Relaxed structures: BaAuSb

In BaAuSb, one Ba atom in 8 was replaced by Rb, Y or Cs. All runs used one cell of 24 atoms, in which the atoms and the lattice relaxed.

BaAuSb (P63/mmc), relaxed in LDA (our DFT code):
{"group": "P6_3/mmc", "cell": {"a": 4.707, "c": 9.097}, "sites": [["Au", "2d", "1/3", "2/3", 0.75], ["Ba", "2a", 0, 0, 0], ["Sb", "2c", "1/3", "2/3", 0.25]]}

BaAuSb (P63/mmc), relaxed in BEEF-vdW (VASP):
{"group": "P6_3/mmc", "cell": {"a": 4.891, "c": 9.411}, "sites": [["Au", "2d", "1/3", "2/3", 0.75], ["Ba", "2a", 0, 0, 0], ["Sb", "2c", "1/3", "2/3", 0.25]]}

Rb substituting for Ba in BaAuSb (P63/mmc), 1 in 8, relaxed in r2SCAN (our DFT code):
{"group": "P-3m1", "cell": {"a": 9.516, "c": 9.632}, "sites": [["Au", "2d", "1/3", "2/3", 0.7447], ["Au", "6i", 0.1667, 0.3334, 0.2532], ["Ba", "1b", 0, 0, 0.5], ["Ba", "3e", 0, 0.5, 0], ["Ba", "3f", 0, 0.5, 0.5], ["Rb", "1a", 0, 0, 0], ["Sb", "2d", "1/3", "2/3", 0.2462], ["Sb", "6i", 0.1671, 0.3341, 0.7459]]}

Rb substituting for Ba in BaAuSb (P63/mmc), 1 in 8, relaxed in PBEsol (VASP):
{"group": "P-3m1", "cell": {"a": 9.417, "c": 9.45}, "sites": [["Au", "2d", "1/3", "2/3", 0.7454], ["Au", "6i", 0.1668, 0.3336, 0.2536], ["Ba", "1b", 0, 0, 0.5], ["Ba", "3e", 0, 0.5, 0], ["Ba", "3f", 0, 0.5, 0.5], ["Rb", "1a", 0, 0, 0], ["Sb", "2d", "1/3", "2/3", 0.2454], ["Sb", "6i", 0.167, 0.3339, 0.7451]]}

Rb substituting for Ba in BaAuSb (P63/mmc), 1 in 8, relaxed in LDA (our DFT code):
{"group": "P-3m1", "cell": {"a": 9.333, "c": 9.313}, "sites": [["Au", "2d", "1/3", "2/3", 0.7459], ["Au", "6i", 0.1668, 0.3336, 0.2533], ["Ba", "1b", 0, 0, 0.5], ["Ba", "3e", 0, 0.5, 0], ["Ba", "3f", 0, 0.5, 0.5], ["Rb", "1a", 0, 0, 0], ["Sb", "2d", "1/3", "2/3", 0.2455], ["Sb", "6i", 0.1669, 0.3337, 0.7457]]}

Rb substituting for Ba in BaAuSb (P63/mmc), 1 in 8, relaxed in BEEF-vdW (VASP):
{"group": "P-3m1", "cell": {"a": 9.702, "c": 9.64}, "sites": [["Au", "2d", "1/3", "2/3", 0.7434], ["Au", "6i", 0.1668, 0.3335, 0.2543], ["Ba", "1b", 0, 0, 0.5], ["Ba", "3e", 0, 0.5, 0], ["Ba", "3f", 0, 0.5, 0.5], ["Rb", "1a", 0, 0, 0], ["Sb", "2d", "1/3", "2/3", 0.2447], ["Sb", "6i", 0.1674, 0.3348, 0.7448]]}

Rb substituting for Ba in BaAuSb (P63/mmc), 1 in 8, relaxed in HSE06 (our DFT code):
{"group": "P-3m1", "cell": {"a": 9.5, "c": 9.645}, "sites": [["Au", "2d", "1/3", "2/3", 0.7449], ["Au", "6i", 0.1666, 0.3332, 0.2531], ["Ba", "1b", 0, 0, 0.5], ["Ba", "3e", 0, 0.5, 0], ["Ba", "3f", 0, 0.5, 0.5], ["Rb", "1a", 0, 0, 0], ["Sb", "2d", "1/3", "2/3", 0.2456], ["Sb", "6i", 0.1672, 0.3344, 0.7435]]}

Y substituting for Ba in BaAuSb (P63/mmc), 1 in 8, spin-polarized, relaxed in r2SCAN (our DFT code):
{"group": "P-3m1", "cell": {"a": 9.568, "c": 9.175}, "sites": [["Au", "2d", "1/3", "2/3", 0.7612], ["Au", "6i", 0.1656, 0.3311, 0.2368], ["Ba", "1b", 0, 0, 0.5], ["Ba", "3e", 0, 0.5, 0], ["Ba", "3f", 0, 0.5, 0.5], ["Sb", "2d", "1/3", "2/3", 0.2558], ["Sb", "6i", 0.1634, 0.3268, 0.7611], ["Y", "1a", 0, 0, 0]]}

Y substituting for Ba in BaAuSb (P63/mmc), 1 in 8, spin-polarized, relaxed in PBEsol (VASP):
{"group": "P-3m1", "cell": {"a": 9.468, "c": 8.969}, "sites": [["Au", "2d", "1/3", "2/3", 0.7599], ["Au", "6i", 0.1656, 0.3313, 0.2351], ["Ba", "1b", 0, 0, 0.5], ["Ba", "3e", 0, 0.5, 0], ["Ba", "3f", 0, 0.5, 0.5], ["Sb", "2d", "1/3", "2/3", 0.2561], ["Sb", "6i", 0.1639, 0.3277, 0.761], ["Y", "1a", 0, 0, 0]]}

Y substituting for Ba in BaAuSb (P63/mmc), 1 in 8, spin-polarized, relaxed in LDA (our DFT code):
{"group": "P-3m1", "cell": {"a": 9.382, "c": 8.863}, "sites": [["Au", "2d", "1/3", "2/3", 0.7593], ["Au", "6i", 0.1656, 0.3312, 0.2343], ["Ba", "1b", 0, 0, 0.5], ["Ba", "3e", 0, 0.5, 0], ["Ba", "3f", 0, 0.5, 0.5], ["Sb", "2d", "1/3", "2/3", 0.2567], ["Sb", "6i", 0.164, 0.3279, 0.7604], ["Y", "1a", 0, 0, 0]]}

Y substituting for Ba in BaAuSb (P63/mmc), 1 in 8, spin-polarized, relaxed in BEEF-vdW (VASP):
{"group": "P-3m1", "cell": {"a": 9.774, "c": 9.085}, "sites": [["Au", "2d", "1/3", "2/3", 0.7616], ["Au", "6i", 0.1658, 0.3316, 0.2356], ["Ba", "1b", 0, 0, 0.5], ["Ba", "3e", 0, 0.5, 0], ["Ba", "3f", 0, 0.5, 0.5], ["Sb", "2d", "1/3", "2/3", 0.2568], ["Sb", "6i", 0.1628, 0.3257, 0.7616], ["Y", "1a", 0, 0, 0]]}

Cs substituting for Ba in BaAuSb (P63/mmc), 1 in 8, relaxed in r2SCAN (our DFT code):
{"group": "P-3m1", "cell": {"a": 9.53, "c": 9.71}, "sites": [["Au", "2d", "1/3", "2/3", 0.7415], ["Au", "6i", 0.1671, 0.3342, 0.2563], ["Ba", "1b", 0, 0, 0.5], ["Ba", "3e", 0, 0.5, 0], ["Ba", "3f", 0, 0.5, 0.5], ["Cs", "1a", 0, 0, 0], ["Sb", "2d", "1/3", "2/3", 0.2436], ["Sb", "6i", 0.1679, 0.3358, 0.7422]]}

Cs substituting for Ba in BaAuSb (P63/mmc), 1 in 8, relaxed in PBEsol (VASP):
{"group": "P-3m1", "cell": {"a": 9.428, "c": 9.521}, "sites": [["Au", "2d", "1/3", "2/3", 0.7424], ["Au", "6i", 0.1671, 0.3343, 0.2566], ["Ba", "1b", 0, 0, 0.5], ["Ba", "3e", 0, 0.5, 0], ["Ba", "3f", 0, 0.5, 0.5], ["Cs", "1a", 0, 0, 0], ["Sb", "2d", "1/3", "2/3", 0.2424], ["Sb", "6i", 0.1677, 0.3354, 0.7414]]}

Cs substituting for Ba in BaAuSb (P63/mmc), 1 in 8, relaxed in LDA (our DFT code):
{"group": "P-3m1", "cell": {"a": 9.345, "c": 9.388}, "sites": [["Au", "2d", "1/3", "2/3", 0.7429], ["Au", "6i", 0.1671, 0.3343, 0.2565], ["Ba", "1b", 0, 0, 0.5], ["Ba", "3e", 0, 0.5, 0], ["Ba", "3f", 0, 0.5, 0.5], ["Cs", "1a", 0, 0, 0], ["Sb", "2d", "1/3", "2/3", 0.242], ["Sb", "6i", 0.1676, 0.3353, 0.7416]]}

Cs substituting for Ba in BaAuSb (P63/mmc), 1 in 8, relaxed in BEEF-vdW (VASP):
{"group": "P-3m1", "cell": {"a": 9.717, "c": 9.711}, "sites": [["Au", "2d", "1/3", "2/3", 0.7404], ["Au", "6i", 0.1672, 0.3345, 0.2575], ["Ba", "1b", 0, 0, 0.5], ["Ba", "3e", 0, 0.5, 0], ["Ba", "3f", 0, 0.5, 0.5], ["Cs", "1a", 0, 0, 0], ["Sb", "2d", "1/3", "2/3", 0.2418], ["Sb", "6i", 0.1682, 0.3363, 0.7415]]}

Cs substituting for Ba in BaAuSb (P63/mmc), 1 in 8, relaxed in HSE06 (our DFT code):
{"group": "P-3m1", "cell": {"a": 9.513, "c": 9.72}, "sites": [["Au", "2d", "1/3", "2/3", 0.742], ["Au", "6i", 0.167, 0.334, 0.2562], ["Ba", "1b", 0, 0, 0.5], ["Ba", "3e", 0, 0.5, 0], ["Ba", "3f", 0, 0.5, 0.5], ["Cs", "1a", 0, 0, 0], ["Sb", "2d", "1/3", "2/3", 0.2427], ["Sb", "6i", 0.1679, 0.3358, 0.7399]]}
